Relaxed structures from a DFT study of interstitial Ag in La2O3 (P-3m1)

They can include metastable forms and reference structures, such as a clean host or a free molecule. Learned potentials proposed many of the starting structures, and made any amorphous part.

A periodic cell (AgLa48O72, atomic moments summing to 0.8 μB), relaxed in r2SCAN:
121
Lattice="-11.8058 -6.8161 0 0 -13.6322 0 -7.8705 0 12.2532" pbc="T T T"
O -9.886 -16.993 0
O -3.952 -13.697 0
O -9.773 -10.206 -0.001
O -7.85 -6.872 -0.001
O -3.935 -6.816 0.005
La -11.808 -18.063 1.449
La -9.834 -14.755 1.506
La -5.916 -14.769 1.504
La -11.807 -11.383 1.494
La -7.863 -11.37 1.506
La -3.956 -11.347 1.496
La -9.738 -8.005 1.45
La -5.885 -7.949 1.506
La -1.978 -7.938 1.506
La -3.942 -4.56 1.506
La -7.849 -4.531 1.496
La -2.063 -1.194 1.451
O -2.042 -12.454 2.107
O -11.804 -9.172 2.105
O -9.765 -5.635 2.107
O -11.809 -15.863 2.178
O -7.876 -15.894 2.16
O -9.829 -12.496 2.16
O -5.908 -12.504 2.159
O -7.834 -9.105 2.177
O -3.931 -9.081 2.168
O -5.899 -5.686 2.168
O -1.975 -5.68 2.168
O -3.969 -2.294 2.175
Ag -11.806 -6.814 3.062
O -11.804 -11.4 3.949
O -11.807 -18.091 4.021
O -13.783 -14.768 3.968
O -9.831 -14.767 3.959
O -5.906 -14.759 3.958
O -7.876 -11.366 3.959
O -3.972 -11.341 3.95
O -13.848 -7.995 4.018
O -9.764 -7.992 4.019
O -5.898 -7.941 3.968
O -3.929 -4.552 3.967
O -7.836 -4.519 3.95
La -11.805 -15.88 4.632
La -7.863 -15.886 4.62
La -13.778 -12.507 4.621
La -9.829 -12.509 4.621
La -5.921 -12.497 4.62
La -7.85 -9.1 4.63
La -3.944 -9.078 4.621
La -5.89 -5.676 4.621
La -3.958 -2.283 4.63
La -13.872 -19.257 4.677
La -11.805 -9.199 4.676
La -9.741 -5.621 4.676
O -13.838 -17.058 6.127
O -15.741 -13.632 6.136
O -11.801 -13.633 6.145
O -7.87 -13.631 6.122
O -3.956 -13.574 6.127
O -13.726 -10.268 6.127
O -9.877 -10.27 6.128
O -5.908 -10.228 6.145
O -7.855 -6.751 6.126
O -9.778 -3.417 6.128
O -5.905 -3.399 6.145
O -11.806 -6.818 6.233
La -13.787 -14.778 7.635
La -9.837 -14.777 7.642
La -15.725 -11.364 7.635
La -7.879 -11.356 7.642
La -13.742 -7.943 7.625
La -9.862 -7.93 7.625
La -5.906 -7.935 7.635
La -11.814 -4.575 7.624
La -5.896 -1.13 7.642
La -15.771 -18.169 7.66
La -11.796 -11.39 7.659
La -7.848 -4.52 7.659
O -15.758 -15.898 8.308
O -11.815 -15.923 8.265
O -13.77 -12.513 8.307
O -9.824 -12.515 8.317
O -5.927 -12.499 8.316
O -15.72 -9.086 8.266
O -11.799 -9.112 8.298
O -7.882 -9.07 8.266
O -13.797 -5.675 8.298
O -9.821 -5.66 8.296
O -5.889 -5.667 8.307
O -7.861 -2.249 8.317
O -15.762 -18.177 10.114
O -13.787 -14.779 10.072
O -9.855 -14.787 10.082
O -17.713 -14.75 10.071
O -15.724 -11.365 10.071
O -11.795 -11.377 10.113
O -7.879 -11.335 10.082
O -17.684 -7.956 10.082
O -13.75 -7.949 10.063
O -9.853 -7.932 10.063
O -11.815 -4.566 10.062
O -7.862 -4.525 10.113
La -15.757 -15.898 10.744
La -11.828 -15.928 10.719
La -17.696 -12.484 10.743
La -13.771 -12.512 10.744
La -15.711 -9.095 10.72
La -11.798 -9.091 10.738
La -7.88 -9.056 10.72
La -13.781 -5.684 10.738
La -9.839 -5.671 10.737
La -17.74 -19.32 10.754
La -9.815 -12.518 10.755
La -7.862 -2.24 10.755
O -7.871 -13.63 12.145
O -15.742 -13.631 12.244
O -13.769 -10.22 12.235
O -7.877 -6.814 12.234
O -13.773 -3.414 12.233
O -9.8 -10.176 12.252
O -9.899 -3.397 12.252

A periodic cell (AgLa48O72, charge +2, atomic moments summing to 0.9 μB), relaxed in r2SCAN:
121
Lattice="-11.8058 -6.8161 0 0 -13.6322 0 -7.8705 0 12.2532" pbc="T T T"
O -11.799 -13.592 0.008
O -7.881 -13.623 0.008
O -9.832 -10.17 0.047
O -5.867 -10.238 0.015
O -1.93 -10.239 0.033
O -3.922 -6.831 0.041
O -3.92 -13.67 0.055
O -1.962 -3.378 0.057
La -11.762 -18.052 1.339
La -9.692 -7.966 1.348
La -2.131 -1.227 1.393
La -5.935 -14.765 1.51
La -9.846 -14.736 1.51
La -7.861 -11.358 1.51
La -3.909 -11.379 1.517
La -11.799 -11.318 1.518
La -5.864 -7.965 1.51
La -1.966 -7.941 1.512
La -3.941 -4.584 1.512
La -7.85 -4.53 1.502
O -9.812 -5.663 2.086
O -11.803 -15.914 2.195
O -7.89 -15.889 2.166
O -1.861 -12.58 2.172
O -9.848 -12.472 2.168
O -5.898 -12.487 2.162
O -7.86 -9.076 2.192
O -3.915 -9.113 2.174
O -11.814 -8.914 2.192
O -5.899 -5.695 2.169
O -1.94 -5.676 2.166
O -3.988 -2.309 2.184
Ag -11.805 -6.815 3.063
O -11.795 -18.349 3.935
O -3.945 -11.371 3.934
O -11.807 -11.35 3.931
O -7.817 -4.507 3.942
O -13.762 -14.792 3.959
O -9.863 -14.772 3.96
O -5.906 -14.753 3.956
O -7.889 -11.335 3.951
O -13.799 -7.968 4.04
O -5.906 -7.962 3.964
O -9.943 -7.868 3.955
O -3.915 -4.559 3.961
La -11.81 -15.945 4.608
La -7.864 -15.865 4.616
La -13.765 -12.527 4.616
La -9.838 -12.507 4.615
La -5.94 -12.484 4.616
La -7.895 -9.069 4.608
La -3.943 -9.09 4.616
La -5.87 -5.684 4.615
La -3.956 -2.286 4.624
La -9.672 -5.589 4.734
La -13.918 -19.297 4.778
La -11.848 -9.212 4.788
O -13.777 -17.095 6.079
O -11.812 -13.67 6.12
O -15.73 -13.641 6.116
O -7.882 -13.618 6.086
O -3.958 -13.578 6.126
O -13.723 -10.276 6.131
O -9.874 -10.21 6.094
O -5.938 -10.211 6.111
O -7.884 -6.779 6.071
O -9.845 -3.439 6.07
O -5.885 -3.394 6.139
O -11.829 -6.842 6.27
La -13.781 -14.772 7.631
La -9.86 -14.774 7.626
La -15.727 -11.368 7.631
La -7.881 -11.34 7.619
La -5.897 -7.944 7.619
La -5.889 -1.135 7.623
La -15.777 -18.169 7.677
La -11.814 -11.4 7.685
La -13.742 -7.947 7.667
La -9.869 -7.932 7.655
La -11.808 -4.586 7.658
La -7.83 -4.517 7.675
O -15.749 -15.903 8.289
O -11.824 -15.932 8.278
O -13.776 -12.517 8.314
O -9.826 -12.513 8.287
O -5.933 -12.494 8.29
O -15.718 -9.091 8.273
O -11.798 -9.127 8.315
O -7.878 -9.059 8.265
O -13.804 -5.671 8.31
O -9.804 -5.661 8.301
O -5.893 -5.676 8.291
O -7.875 -2.245 8.279
O -15.763 -18.172 10.106
O -13.782 -14.772 10.086
O -9.872 -14.789 10.079
O -17.707 -14.748 10.063
O -15.734 -11.361 10.089
O -11.797 -11.389 10.115
O -7.877 -11.322 10.066
O -17.678 -7.961 10.07
O -13.743 -7.954 10.089
O -9.849 -7.936 10.095
O -11.801 -4.572 10.101
O -7.853 -4.517 10.103
La -17.739 -19.318 10.711
La -15.755 -15.895 10.746
La -11.847 -15.932 10.707
La -17.701 -12.492 10.748
La -9.806 -12.517 10.725
La -15.705 -9.096 10.702
La -7.862 -9.05 10.694
La -7.867 -2.23 10.722
La -13.78 -12.503 10.759
La -11.796 -9.107 10.762
La -13.787 -5.68 10.757
La -9.818 -5.677 10.756
O -7.846 -13.605 12.11
O -13.792 -17.054 12.239
O -17.758 -16.986 12.249
O -15.717 -6.869 12.252

A periodic cell (AgLa24O36, charge +1), relaxed in r2SCAN:
61
Lattice="7.8705 0 -6.1266 -3.9353 6.8161 -6.1266 3.9353 6.8161 6.1266" pbc="T T T"
O 5.906 5.744 -8.329
O 1.955 5.81 -8.308
O 3.954 9.1 -8.28
La 3.893 4.693 -7.699
La 5.939 7.981 -7.639
La 2.069 8.029 -7.455
O 1.945 3.655 -6.171
O 5.981 3.496 -6.096
O 3.974 6.863 -6.14
O 7.802 6.882 -6.11
O 5.957 10.24 -6.116
O 2.128 10.267 -6.054
O 0.024 6.592 -5.93
La 3.977 2.475 -5.124
La -1.924 5.619 -4.579
La 1.924 5.661 -4.59
La 5.884 5.74 -4.585
La 0.04 9.055 -4.64
La 7.852 9.125 -4.613
La 3.965 9.155 -4.554
La 5.911 12.553 -4.646
La 7.746 2.38 -4.506
O -2.014 7.983 -4.148
O 1.995 7.98 -3.967
O 5.688 1.287 -3.878
O -0.018 4.455 -3.895
O 3.946 4.454 -3.931
O 7.805 4.617 -3.882
O 5.927 7.991 -3.869
O 3.93 11.411 -3.925
O 7.848 11.377 -3.934
Ag 3.661 0.463 -3.035
O 9.911 5.645 -2.271
O 0.099 2.183 -2.207
O 1.929 5.688 -2.168
O 0.001 9.09 -2.226
O 1.962 12.707 -2.194
O 5.854 5.702 -2.096
O 3.939 9.096 -2.102
O 7.86 9.145 -1.978
La 9.86 7.878 -1.592
La 0.041 11.363 -1.551
O 3.845 2.21 -1.505
La -0.038 4.521 -1.488
La 3.878 4.549 -1.524
La 7.918 4.601 -1.483
La 5.87 7.942 -1.46
La 1.956 7.952 -1.493
La 3.942 11.386 -1.459
La 1.762 1.199 -0.975
O 8.111 6.703 -0.156
O 3.807 6.721 -0.032
O 11.647 6.832 0.006
O 1.939 10.299 -0.042
O 1.676 3.519 0.053
La 5.843 5.59 1.368
La 1.933 5.666 1.464
La 3.958 9.061 1.5
O 6.021 7.978 1.564
O 3.954 4.5 2.106
O 1.947 7.985 2.139

A periodic cell (AgLa24O36, atomic moments summing to 0.8 μB), relaxed in r2SCAN:
61
Lattice="7.8705 0 -6.1266 -3.9353 6.8161 -6.1266 3.9353 6.8161 6.1266" pbc="T T T"
O 5.837 5.626 -8.255
O 1.979 5.673 -8.29
O 3.886 9.098 -8.281
La 3.934 4.51 -7.649
La 1.934 7.932 -7.622
La 5.802 7.999 -7.584
O 5.943 3.357 -6.154
O -0.001 6.819 -6.237
O 5.833 10.218 -6.156
O 2.04 3.419 -6.1
O 3.936 6.818 -6.128
O 7.844 13.569 -6.103
O 7.873 6.817 -6.021
La -2.056 5.615 -4.674
La 2.071 5.637 -4.674
La -0.013 9.2 -4.676
La 3.945 2.263 -4.614
La 7.839 2.256 -4.611
La 5.938 5.703 -4.636
La 7.873 9.047 -4.636
La 3.938 9.127 -4.607
La 5.89 12.495 -4.616
O 0.021 4.462 -4.007
O 3.985 4.538 -3.974
O 7.869 4.531 -3.967
O -2.048 7.981 -4.007
O 2.032 8.011 -4.005
O 5.893 7.961 -3.967
O 7.84 11.322 -3.979
O 5.883 1.113 -3.94
O 3.924 11.394 -3.937
Ag 0.001 6.819 -3.068
O 0.018 2.228 -2.152
O 3.939 2.288 -2.162
O 5.922 5.706 -2.19
O 9.809 5.686 -2.191
O 3.969 9.13 -2.151
O 7.884 9.06 -2.191
O 1.954 12.494 -2.163
O 2.05 5.654 -2.126
O -0.018 9.173 -2.125
La 2.005 1.119 -1.495
La 0.013 4.438 -1.458
La 3.967 4.563 -1.519
La 7.862 4.557 -1.515
La 9.834 7.94 -1.514
La 2.059 8.019 -1.459
La 5.918 7.956 -1.515
La -0.029 11.379 -1.521
La 3.935 11.404 -1.493
O 1.968 3.41 -0.002
O 5.864 3.465 0.025
O 7.871 6.818 -0.002
O 3.963 6.88 -0.029
O 1.969 10.225 -0.002
La 1.931 5.7 1.49
La 5.909 5.696 1.512
La 3.966 9.071 1.517
O 3.918 4.591 2.15
O 5.935 7.948 2.188
O 1.982 7.958 2.161

A periodic cell (AgLa24O36, charge +3, net moment 2 μB), relaxed in HSE06:
61
Lattice="7.8705 0 -6.1266 -3.9353 6.8161 -6.1266 3.9353 6.8161 6.1266" pbc="T T T"
Ag 3.92 6.824 -9.185
O 2.13 5.779 -8.286
O 5.727 5.795 -8.281
O 3.905 8.91 -8.293
La 3.927 4.396 -7.405
La 1.82 8.032 -7.399
La 6.011 8.049 -7.403
O 2.014 3.427 -6.159
O 1.921 10.175 -6.151
O 5.889 3.416 -6.124
O -0.015 6.825 -6.121
O 7.816 6.907 -6.142
O 5.887 10.233 -6.122
O 3.919 6.834 -5.91
La 7.847 2.436 -4.839
La -1.852 5.618 -4.846
La 5.763 12.416 -4.842
La 2.004 5.702 -4.55
La 5.849 5.73 -4.554
La 3.965 2.222 -4.531
La 3.901 9.043 -4.549
La -0.091 9.094 -4.535
La 7.887 9.15 -4.534
O 6.048 1.037 -3.963
O 7.83 4.548 -3.958
O -0.014 4.577 -3.954
O -2.161 7.87 -3.958
O 7.869 11.556 -3.952
O 3.926 4.494 -3.93
O 1.896 7.98 -3.927
O 5.929 7.994 -3.921
O 3.944 11.35 -3.95
O -0.021 2.338 -2.188
O 3.919 2.256 -2.164
O 9.78 5.653 -2.195
O -0.04 9.116 -2.168
O 7.88 9.099 -2.159
O 2.007 12.485 -2.189
O 1.937 5.69 -2.133
O 5.884 5.678 -2.143
O 3.925 9.101 -2.136
La 1.901 1.132 -1.567
La 7.822 4.498 -1.584
La -0.061 4.609 -1.587
La 9.862 7.917 -1.564
La 0.003 11.423 -1.567
La 3.996 11.371 -1.583
La 3.905 4.555 -1.484
La 5.889 7.946 -1.485
La 1.956 7.975 -1.487
O 1.89 3.405 0.04
O 7.893 6.742 0.023
O 3.919 6.824 0.005
O 1.98 10.29 0.035
La 1.948 5.703 1.494
La 5.883 5.674 1.497
La 3.936 9.093 1.494
O 3.913 4.548 2.147
O 5.903 7.958 2.143
O 1.955 7.971 2.152
O 3.922 6.816 5.921

A periodic cell (AgLa24O36, charge +2, net moment 1 μB), relaxed in HSE06:
61
Lattice="7.8705 0 -6.1266 -3.9353 6.8161 -6.1266 3.9353 6.8161 6.1266" pbc="T T T"
Ag 3.935 6.818 -9.192
O 5.778 5.79 -8.305
O 3.946 8.879 -8.313
O 1.963 5.66 -8.213
La 3.896 4.423 -7.452
La 1.821 7.958 -7.463
La 6.071 8.042 -7.5
O 1.957 10.163 -6.193
O 5.904 3.411 -6.128
O 0.001 6.817 -6.128
O 5.904 10.226 -6.128
O 3.929 6.775 -5.941
La 7.911 2.394 -4.805
La -1.819 5.677 -4.793
La 5.737 12.411 -4.756
La 3.97 2.224 -4.553
La 2.021 5.681 -4.568
La 5.874 5.711 -4.574
La 3.931 9.017 -4.582
La -0.017 9.107 -4.569
La 7.914 9.167 -4.556
O 6.028 1.031 -3.952
O 0.011 4.569 -3.964
O -1.961 7.976 -4.044
O 5.96 7.98 -3.951
O 3.896 11.313 -3.971
O 3.954 4.494 -3.929
O 7.849 4.526 -3.949
O 1.945 7.952 -3.942
O 7.861 11.572 -3.945
O -0.015 2.327 -2.201
O 3.925 2.252 -2.167
O 1.965 5.686 -2.16
O 5.909 5.67 -2.151
O 9.782 5.657 -2.18
O 0.04 9.139 -2.16
O 3.955 9.066 -2.153
O 7.894 9.108 -2.181
O 1.992 12.499 -2.188
La 1.916 1.137 -1.561
La 7.83 4.468 -1.573
La -0.035 4.597 -1.579
La 9.871 7.926 -1.555
La 3.953 11.344 -1.563
La 0.006 11.435 -1.55
La 3.924 4.545 -1.502
La 1.994 7.949 -1.503
La 5.918 7.94 -1.509
O 1.875 3.475 -0.014
O 3.937 6.819 -0.002
O 7.888 6.759 0.041
O -0.017 6.876 -0.044
O 5.996 10.16 0.008
O 1.98 10.289 0.061
La 1.954 5.696 1.504
La 5.876 5.685 1.501
La 3.949 9.093 1.499
O 3.915 4.569 2.149
O 1.965 7.965 2.148
O 5.907 7.949 2.157
O 3.943 6.859 5.938

A periodic cell (AgLa24O36, charge +1), relaxed in HSE06:
61
Lattice="7.8705 0 -6.1266 -3.9353 6.8161 -6.1266 3.9353 6.8161 6.1266" pbc="T T T"
Ag 3.937 6.819 -9.194
O 1.999 5.685 -8.266
O 5.887 5.709 -8.268
O 3.923 9.061 -8.265
La 3.946 4.417 -7.533
La 1.851 8.011 -7.533
La 6.013 8.027 -7.533
O 5.904 3.411 -6.128
O 0.002 6.817 -6.128
O 5.904 10.225 -6.129
O 3.939 6.817 -5.987
La 7.86 2.405 -4.725
La -1.848 5.625 -4.725
La 5.795 12.423 -4.725
La 3.944 2.233 -4.579
La 2.014 5.701 -4.602
La 5.864 5.711 -4.601
La 3.93 9.041 -4.601
La -0.038 9.102 -4.579
La 7.902 9.117 -4.579
O 5.922 1.111 -3.991
O 0.038 4.55 -3.969
O 7.849 4.575 -3.968
O -1.998 7.951 -3.994
O 1.942 7.966 -3.951
O 3.922 11.327 -3.968
O 7.885 11.391 -3.991
O 3.939 4.515 -3.949
O 5.928 7.971 -3.949
O -0.003 2.303 -2.18
O 3.899 2.269 -2.161
O 1.975 5.704 -2.171
O 5.881 5.678 -2.171
O 9.814 5.663 -2.181
O 0.015 9.124 -2.162
O 3.951 9.074 -2.171
O 7.894 9.062 -2.161
O 1.995 12.487 -2.179
La 7.84 4.518 -1.55
La -0.007 4.585 -1.551
La 1.922 1.12 -1.529
La 3.92 4.553 -1.509
La 5.906 7.938 -1.508
La 9.877 7.923 -1.53
La 1.982 7.965 -1.509
La 3.975 11.35 -1.55
La 0.007 11.411 -1.529
O 1.902 3.445 0.032
O 5.841 3.373 -0.037
O 7.873 6.744 0.031
O 3.937 6.818 -0.001
O -0.001 6.89 -0.036
O 5.968 10.191 -0.035
O 2.03 10.263 0.034
La 1.966 5.698 1.505
La 5.89 5.671 1.505
La 3.952 9.082 1.505
O 3.922 4.562 2.167
O 5.897 7.932 2.168
O 1.99 7.957 2.167
O 3.933 6.817 5.982

A periodic cell (AgLa24O36, net moment 1 μB), relaxed in HSE06:
61
Lattice="7.8705 0 -6.1266 -3.9353 6.8161 -6.1266 3.9353 6.8161 6.1266" pbc="T T T"
Ag 3.937 6.819 -9.193
O 1.9 5.624 -8.254
O 5.988 5.652 -8.253
O 3.917 9.177 -8.25
La 3.949 4.437 -7.592
La 1.866 7.999 -7.592
La 5.995 8.02 -7.594
O 5.904 3.411 -6.128
O 0.001 6.818 -6.128
O 5.904 10.225 -6.129
O 3.938 6.816 -6.011
La 7.857 2.385 -4.666
La -1.863 5.637 -4.665
La 5.814 12.431 -4.664
La 3.903 2.256 -4.604
La 2.004 5.706 -4.626
La 5.863 5.699 -4.626
La 3.94 9.045 -4.626
La 0.004 9.128 -4.601
La 7.901 9.069 -4.603
O 5.82 1.167 -4.006
O 0.052 4.538 -3.974
O 3.931 4.529 -3.962
O 7.852 4.593 -3.975
O -1.899 8.012 -4.004
O 1.958 7.964 -3.963
O 5.919 7.956 -3.963
O 3.904 11.32 -3.977
O 7.891 11.274 -4.006
O 0.004 2.289 -2.167
O 3.885 2.28 -2.156
O 1.988 5.707 -2.188
O 5.872 5.687 -2.19
O 9.824 5.678 -2.168
O 7.89 9.044 -2.154
O 0.034 9.132 -2.153
O 3.949 9.059 -2.19
O 1.979 12.489 -2.168
La 1.932 1.114 -1.505
La 0.034 4.562 -1.527
La 3.926 4.555 -1.52
La 7.841 4.566 -1.527
La 5.9 7.941 -1.52
La 9.878 7.935 -1.505
La 1.983 7.957 -1.52
La 3.933 11.325 -1.528
La -0.002 11.406 -1.504
O 5.829 3.399 -0.031
O 1.922 3.464 0.026
O 7.846 6.75 0.026
O 3.937 6.818 -0.001
O 0.026 6.886 -0.03
O 2.042 10.238 0.027
O 5.948 10.171 -0.029
La 1.972 5.695 1.517
La 5.89 5.679 1.516
La 3.945 9.079 1.516
O 3.924 4.578 2.186
O 2 7.948 2.186
O 5.883 7.929 2.185
O 3.934 6.819 6.006

A periodic cell (AgLa24O36, charge -1), relaxed in HSE06:
61
Lattice="7.8705 0 -6.1266 -3.9353 6.8161 -6.1266 3.9353 6.8161 6.1266" pbc="T T T"
O 2.015 5.635 -8.389
O 4.071 8.943 -8.392
O 5.745 5.654 -8.119
La 3.877 4.48 -7.655
La 2.004 7.861 -7.72
La 5.71 7.961 -7.117
O 0.34 6.724 -6.266
O 3.763 6.868 -6.115
O 5.486 10.409 -6.093
O 5.843 3.313 -6.023
O 7.894 6.515 -5.95
O -2.067 7.956 -5.21
La 0.024 9.259 -5.151
La 7.774 2.23 -4.694
La 7.939 9.065 -4.654
La 5.826 12.469 -4.66
La 3.908 2.297 -4.604
La -1.958 5.634 -4.598
La 5.939 5.596 -4.62
La 1.957 5.857 -4.597
La 3.878 9.234 -4.525
O 5.893 7.969 -4.202
O 5.841 1.125 -3.95
O 7.832 4.42 -3.95
O 3.896 4.559 -3.979
O 7.875 11.321 -4.045
O 0.06 4.57 -3.878
O 1.945 8.22 -3.944
O 3.821 11.46 -3.844
Ag -0.293 7.476 -3.016
O 5.911 5.741 -2.271
O 9.734 5.667 -2.264
O 2.045 5.865 -2.203
O 7.85 9.048 -2.192
O -0.011 2.312 -2.072
O 3.997 9.123 -2.143
O 1.879 12.538 -2.073
O 3.93 2.305 -2.025
La 3.91 4.672 -1.601
La 1.922 1.151 -1.483
La 7.818 4.494 -1.547
La 0.043 4.669 -1.507
La 9.818 7.919 -1.54
La 5.922 7.952 -1.51
La -0.112 11.429 -1.483
La 3.949 11.432 -1.45
La 2.06 8.063 -1.412
O -0.011 9.191 -0.938
O 2.051 3.792 -0.121
O 11.39 6.654 -0.12
O 5.942 3.524 -0.044
O 3.992 6.83 -0.044
O 7.77 6.821 -0.003
O 5.938 10.185 -0.004
O 2.323 10.394 0.142
La 1.917 5.647 1.492
La 5.851 5.72 1.561
La 3.981 9.177 1.557
O 2.022 7.975 2.115
O 3.927 4.399 2.22
O 5.909 7.965 2.191

A periodic cell (AgLa24O36, charge +3, net moment 2 μB), relaxed in DD-RSH-CAM:
61
Lattice="7.8705 0 -6.1266 -3.9353 6.8161 -6.1266 3.9353 6.8161 6.1266" pbc="T T T"
Ag 3.921 6.824 -9.185
O 2.134 5.779 -8.287
O 5.725 5.798 -8.283
O 3.904 8.907 -8.294
La 3.928 4.396 -7.412
La 1.82 8.029 -7.406
La 6.009 8.052 -7.409
O 2.019 3.43 -6.16
O 1.92 10.168 -6.152
O 5.889 3.417 -6.124
O -0.015 6.826 -6.121
O 7.811 6.913 -6.142
O 5.887 10.233 -6.122
O 3.919 6.835 -5.906
La 7.844 2.436 -4.832
La -1.851 5.62 -4.84
La 5.765 12.415 -4.834
La 3.961 2.226 -4.527
La 2.004 5.704 -4.545
La 5.846 5.73 -4.549
La 3.902 9.041 -4.544
La -0.086 9.096 -4.532
La 7.886 9.144 -4.53
O 6.05 1.034 -3.962
O 7.83 4.547 -3.955
O -0.015 4.578 -3.951
O -2.165 7.869 -3.955
O 7.872 11.559 -3.95
O 3.924 4.495 -3.927
O 1.898 7.98 -3.925
O 5.928 7.992 -3.918
O 3.946 11.35 -3.947
O -0.02 2.337 -2.191
O 3.919 2.255 -2.167
O 9.781 5.655 -2.198
O -0.042 9.116 -2.171
O 7.88 9.1 -2.161
O 2.006 12.485 -2.191
O 1.938 5.689 -2.134
O 5.883 5.679 -2.144
O 3.924 9.101 -2.137
La 1.901 1.129 -1.573
La 7.822 4.505 -1.587
La -0.055 4.605 -1.591
La 9.864 7.917 -1.569
La 0.001 11.424 -1.573
La 3.991 11.369 -1.587
La 3.906 4.555 -1.49
La 5.888 7.948 -1.491
La 1.955 7.974 -1.493
O 1.884 3.401 0.042
O 7.898 6.737 0.023
O 3.919 6.824 0.005
O 1.981 10.296 0.036
La 1.95 5.702 1.5
La 5.884 5.675 1.503
La 3.934 9.093 1.5
O 3.915 4.549 2.148
O 5.902 7.959 2.144
O 1.956 7.969 2.154
O 3.922 6.815 5.917

A periodic cell (AgLa24O36, charge +2, net moment 1 μB), relaxed in DD-RSH-CAM:
61
Lattice="7.8705 0 -6.1266 -3.9353 6.8161 -6.1266 3.9353 6.8161 6.1266" pbc="T T T"
Ag 3.937 6.818 -9.192
O 5.749 5.818 -8.325
O 3.954 8.87 -8.311
O 1.952 5.644 -8.204
La 3.889 4.425 -7.461
La 1.821 7.949 -7.468
La 6.075 8.054 -7.51
O 1.954 10.15 -6.197
O 2.084 3.335 -6.11
O 5.904 3.41 -6.129
O 0.001 6.819 -6.128
O 5.904 10.226 -6.129
O 3.917 6.766 -5.931
La 7.918 2.394 -4.796
La -1.82 5.688 -4.789
La 5.732 12.397 -4.748
La 2.027 5.681 -4.565
La 5.868 5.709 -4.571
La 3.932 9.011 -4.578
La -0.004 9.108 -4.56
La 7.915 9.167 -4.555
La 3.971 2.221 -4.549
O -1.95 7.993 -4.054
O 0.007 4.577 -3.959
O 3.888 11.308 -3.971
O 6.059 1 -3.932
O 3.954 4.488 -3.919
O 7.847 4.524 -3.942
O 1.949 7.949 -3.933
O 5.959 7.977 -3.949
O 7.854 11.581 -3.947
O 3.929 2.242 -2.172
O -0.017 2.331 -2.211
O 1.966 5.685 -2.164
O 9.783 5.659 -2.181
O 0.049 9.144 -2.158
O 3.96 9.064 -2.153
O 7.895 9.112 -2.189
O 1.987 12.503 -2.197
O 5.905 5.669 -2.149
La 1.909 1.14 -1.565
La 7.826 4.468 -1.576
La -0.031 4.598 -1.582
La 9.874 7.927 -1.559
La 3.942 11.345 -1.57
La 0.005 11.441 -1.553
La 3.922 4.537 -1.506
La 1.999 7.945 -1.505
La 5.922 7.94 -1.512
O -0.027 6.872 -0.055
O 1.853 3.484 -0.019
O 3.937 6.818 -0.002
O 7.898 6.762 0.051
O 1.982 10.302 0.067
La 1.95 5.697 1.508
La 5.873 5.689 1.502
La 3.95 9.098 1.502
O 3.911 4.573 2.15
O 1.966 7.967 2.146
O 5.907 7.95 2.16
O 3.954 6.87 5.927

A periodic cell (AgLa24O36, charge +1), relaxed in DD-RSH-CAM:
61
Lattice="7.8705 0 -6.1266 -3.9353 6.8161 -6.1266 3.9353 6.8161 6.1266" pbc="T T T"
Ag 3.937 6.819 -9.194
O 2.002 5.685 -8.269
O 5.886 5.71 -8.271
O 3.922 9.059 -8.268
La 3.947 4.416 -7.539
La 1.849 8.011 -7.539
La 6.013 8.029 -7.539
O 5.904 3.411 -6.128
O 0.002 6.817 -6.128
O 5.904 10.225 -6.129
O 3.939 6.817 -5.987
La 7.86 2.406 -4.719
La -1.847 5.625 -4.719
La 5.795 12.422 -4.719
La 3.945 2.233 -4.574
La 2.016 5.702 -4.596
La 5.863 5.712 -4.595
La 3.93 9.04 -4.595
La -0.038 9.101 -4.574
La 7.901 9.118 -4.574
O 5.923 1.109 -3.988
O 0.038 4.551 -3.968
O 7.848 4.575 -3.967
O -2.001 7.951 -3.991
O 3.922 11.327 -3.967
O 7.886 11.393 -3.988
O 3.938 4.515 -3.946
O 1.942 7.966 -3.948
O 5.928 7.971 -3.946
O -0.004 2.303 -2.183
O 3.898 2.268 -2.162
O 1.975 5.705 -2.172
O 5.881 5.677 -2.172
O 9.815 5.663 -2.184
O 0.015 9.125 -2.164
O 3.952 9.074 -2.171
O 7.895 9.062 -2.163
O 1.995 12.487 -2.182
La 7.84 4.518 -1.556
La -0.008 4.585 -1.556
La 3.975 11.35 -1.555
La 1.921 1.119 -1.534
La 3.919 4.552 -1.513
La 5.907 7.937 -1.512
La 9.878 7.922 -1.536
La 1.982 7.966 -1.513
La 0.007 11.412 -1.534
O 1.898 3.445 0.034
O 5.84 3.369 -0.039
O 7.876 6.741 0.033
O 3.937 6.818 -0.001
O -0.004 6.894 -0.037
O 5.973 10.192 -0.036
O 2.031 10.267 0.035
La 1.966 5.699 1.509
La 5.89 5.671 1.509
La 3.952 9.082 1.509
O 3.921 4.562 2.168
O 5.897 7.932 2.169
O 1.99 7.957 2.168
O 3.932 6.817 5.981
